Relaxed structures: Sc2Ni3Zn

Films of Sc2Ni3Zn with (10-10) faces were cut to different thicknesses. Each has the bulk's composition, and bare surfaces. Indices refer to the conventional cell of the ordered crystal (P63/mmc). The in-plane lattice was held at the bulk's, and all atoms relaxed.

Sc2Ni3Zn (P63/mmc), relaxed in PBEsol:
{"group": "P6_3/mmc", "cell": {"a": 4.962, "c": 7.767}, "sites": [["Ni", "6h", 0.1705, 0.3409, 0.75], ["Sc", "4f", "1/3", "2/3", 0.0612], ["Zn", "2a", 0, 0, 0]]}

Sc2Ni3Zn (P63/mmc), relaxed in r2SCAN+rVV10:
{"group": "P6_3/mmc", "cell": {"a": 4.978, "c": 7.776}, "sites": [["Ni", "6h", 0.1703, 0.3406, 0.75], ["Sc", "4f", "1/3", "2/3", 0.0611], ["Zn", "2a", 0, 0, 0]]}

The (10-10) surface of Sc2Ni3Zn (P63/mmc), 4.3 Å film, relaxed in r2SCAN:
12
Lattice="4.9973 0 0 0 7.7976 0 0 0 15.9263" pbc="T T F"
Ni 2.499 1.949 6.4
Sc 0 0.34 6.5
Sc 0 3.559 6.5
Ni 1.144 5.848 7.644
Ni 3.854 5.848 7.644
Zn 2.499 0 7.963
Zn 2.499 3.899 7.963
Ni 1.144 1.949 8.283
Ni 3.854 1.949 8.283
Sc 0 4.238 9.427
Sc 0 7.458 9.427
Ni 2.499 5.848 9.526

The (10-10) surface of Sc2Ni3Zn (P63/mmc), 4.3 Å film, relaxed in PBEsol:
12
Lattice="4.9616 0 0 0 7.7672 0 0 0 15.9263" pbc="T T F"
Ni 2.481 1.942 6.405
Sc 0 0.347 6.513
Sc 0 3.537 6.513
Ni 1.138 5.825 7.626
Ni 3.824 5.825 7.626
Zn 2.481 0 7.963
Zn 2.481 3.884 7.963
Ni 1.138 1.942 8.301
Ni 3.824 1.942 8.301
Sc 0 4.231 9.413
Sc 0 7.42 9.413
Ni 2.481 5.825 9.521

The (10-10) surface of Sc2Ni3Zn (P63/mmc), 4.3 Å film, relaxed in r2SCAN+rVV10:
12
Lattice="4.9782 0 0 0 7.7759 0 0 0 15.9263" pbc="T T F"
Ni 2.489 1.944 6.403
Sc 0 0.335 6.496
Sc 0 3.553 6.496
Ni 1.141 5.832 7.638
Ni 3.837 5.832 7.638
Zn 2.489 0 7.963
Zn 2.489 3.888 7.963
Ni 1.141 1.944 8.288
Ni 3.837 1.944 8.288
Sc 0 4.223 9.43
Sc 0 7.441 9.43
Ni 2.489 5.832 9.523

The (10-10) surface of Sc2Ni3Zn (P63/mmc), 8.6 Å film, relaxed in r2SCAN:
24
Lattice="4.9973 0 0 0 7.7976 0 0 0 20.222" pbc="T T F"
Sc 0 0.377 6.494
Ni 2.499 1.949 6.515
Sc 0 3.522 6.494
Ni 1.151 5.848 7.487
Ni 3.846 5.848 7.487
Zn 2.499 3.905 7.889
Zn 2.499 7.792 7.889
Ni 1.198 1.949 8.585
Ni 3.799 1.949 8.585
Sc 0 4.365 9.416
Sc 0 7.331 9.416
Ni 2.499 5.848 9.5
Ni 0 1.949 10.722
Sc 2.499 0.467 10.806
Sc 2.499 3.432 10.806
Ni 1.3 5.848 11.637
Ni 3.697 5.848 11.637
Zn 0 0.006 12.333
Zn 0 3.893 12.333
Ni 1.347 1.949 12.735
Ni 3.65 1.949 12.735
Sc 2.499 4.276 13.728
Ni 0 5.848 13.707
Sc 2.499 7.421 13.728

The (10-10) surface of Sc2Ni3Zn (P63/mmc), 8.6 Å film, relaxed in PBEsol:
24
Lattice="4.9616 0 0 0 7.7672 0 0 0 20.222" pbc="T T F"
Sc 0 0.378 6.53
Ni 2.481 1.942 6.529
Sc 0 3.506 6.53
Ni 1.145 5.825 7.493
Ni 3.817 5.825 7.493
Zn 2.481 3.89 7.905
Zn 2.481 7.761 7.905
Ni 1.192 1.942 8.599
Ni 3.77 1.942 8.599
Sc 0 4.354 9.423
Sc 0 7.296 9.423
Ni 2.481 5.825 9.505
Ni 0 1.942 10.717
Sc 2.481 0.471 10.799
Sc 2.481 3.413 10.799
Ni 1.289 5.825 11.623
Ni 3.672 5.825 11.623
Zn 0 0.007 12.317
Zn 0 3.877 12.317
Ni 1.336 1.942 12.729
Ni 3.626 1.942 12.729
Sc 2.481 4.261 13.692
Ni 0 5.825 13.693
Sc 2.481 7.39 13.692

The (10-10) surface of Sc2Ni3Zn (P63/mmc), 8.6 Å film, relaxed in r2SCAN+rVV10:
24
Lattice="4.9782 0 0 0 7.7759 0 0 0 20.222" pbc="T T F"
Sc 0 0.374 6.494
Ni 2.489 1.944 6.524
Sc 0 3.514 6.494
Ni 1.15 5.832 7.486
Ni 3.828 5.832 7.486
Zn 2.489 3.893 7.898
Zn 2.489 7.771 7.898
Ni 1.195 1.944 8.595
Ni 3.784 1.944 8.595
Sc 0 4.354 9.417
Sc 0 7.31 9.417
Ni 2.489 5.832 9.498
Ni 0 1.944 10.724
Sc 2.489 0.466 10.805
Sc 2.489 3.422 10.805
Ni 1.294 5.832 11.627
Ni 3.684 5.832 11.627
Zn 0 0.005 12.324
Zn 0 3.883 12.324
Ni 1.339 1.944 12.736
Ni 3.639 1.944 12.736
Sc 2.489 4.262 13.728
Ni 0 5.832 13.698
Sc 2.489 7.402 13.728

The (10-10) surface of Sc2Ni3Zn (P63/mmc), 12.9 Å film, relaxed in r2SCAN:
36
Lattice="4.9973 0 0 0 7.7976 0 0 0 24.5177" pbc="T T F"
Sc 0 0.379 6.471
Ni 2.499 1.949 6.522
Sc 0 3.519 6.471
Ni 1.153 5.848 7.452
Ni 3.845 5.848 7.452
Zn 2.499 3.905 7.878
Zn 2.499 7.791 7.878
Ni 1.2 1.949 8.605
Ni 3.797 1.949 8.605
Sc 0 4.361 9.38
Sc 0 7.335 9.38
Ni 2.499 5.848 9.475
Sc 2.499 0.478 10.796
Ni 0 1.949 10.759
Sc 2.499 3.421 10.796
Ni 1.286 5.848 11.578
Ni 3.711 5.848 11.578
Zn 0 0 12.259
Zn 0 3.899 12.259
Ni 1.286 1.949 12.94
Ni 3.711 1.949 12.94
Sc 2.499 4.377 13.722
Sc 2.499 7.32 13.722
Ni 0 5.848 13.759
Ni 2.499 1.949 15.043
Sc 0 0.462 15.138
Sc 0 3.436 15.138
Ni 1.2 5.848 15.913
Ni 3.797 5.848 15.913
Zn 2.499 0.006 16.64
Zn 2.499 3.892 16.64
Ni 1.153 1.949 17.065
Ni 3.845 1.949 17.065
Sc 0 4.278 18.047
Ni 2.499 5.848 17.996
Sc 0 7.418 18.047

The (10-10) surface of Sc2Ni3Zn (P63/mmc), 12.9 Å film, relaxed in PBEsol:
36
Lattice="4.9616 0 0 0 7.7672 0 0 0 24.5177" pbc="T T F"
Sc 0 0.38 6.521
Sc 0 3.504 6.521
Ni 2.481 1.942 6.551
Ni 1.147 5.825 7.472
Ni 3.815 5.825 7.472
Zn 2.481 3.89 7.909
Zn 2.481 7.761 7.909
Ni 1.193 1.942 8.632
Ni 3.769 1.942 8.632
Sc 0 4.351 9.401
Sc 0 7.3 9.401
Ni 2.481 5.825 9.494
Sc 2.481 0.479 10.806
Ni 0 1.942 10.767
Sc 2.481 3.405 10.806
Ni 1.278 5.825 11.582
Ni 3.684 5.825 11.582
Zn 0 0 12.259
Zn 0 3.884 12.259
Ni 1.278 1.942 12.936
Ni 3.684 1.942 12.936
Sc 2.481 4.362 13.712
Sc 2.481 7.288 13.712
Ni 0 5.825 13.751
Ni 2.481 1.942 15.024
Sc 0 0.467 15.117
Sc 0 3.416 15.117
Ni 1.193 5.825 15.886
Ni 3.769 5.825 15.886
Zn 2.481 0.007 16.609
Zn 2.481 3.877 16.609
Ni 1.147 1.942 17.046
Ni 3.815 1.942 17.046
Sc 0 4.263 17.997
Ni 2.481 5.825 17.967
Sc 0 7.387 17.997

The (10-10) surface of Sc2Ni3Zn (P63/mmc), 12.9 Å film, relaxed in r2SCAN+rVV10:
36
Lattice="4.9782 0 0 0 7.7759 0 0 0 24.5177" pbc="T T F"
Sc 0 0.376 6.479
Ni 2.489 1.944 6.538
Sc 0 3.512 6.479
Ni 1.151 5.832 7.46
Ni 3.827 5.832 7.46
Zn 2.489 3.893 7.894
Zn 2.489 7.771 7.894
Ni 1.196 1.944 8.62
Ni 3.782 1.944 8.62
Sc 0 4.35 9.388
Sc 0 7.314 9.388
Ni 2.489 5.832 9.481
Sc 2.489 0.479 10.802
Ni 0 1.944 10.766
Sc 2.489 3.409 10.802
Ni 1.28 5.832 11.577
Ni 3.698 5.832 11.577
Zn 0 0 12.259
Zn 0 3.888 12.259
Ni 1.28 1.944 12.941
Ni 3.698 1.944 12.941
Sc 2.489 4.367 13.716
Sc 2.489 7.297 13.716
Ni 0 5.832 13.752
Ni 2.489 1.944 15.037
Sc 0 0.462 15.129
Sc 0 3.426 15.129
Ni 1.196 5.832 15.897
Ni 3.782 5.832 15.897
Zn 2.489 0.005 16.624
Zn 2.489 3.883 16.624
Ni 1.151 1.944 17.058
Ni 3.827 1.944 17.058
Sc 0 4.264 18.039
Ni 2.489 5.832 17.98
Sc 0 7.4 18.039
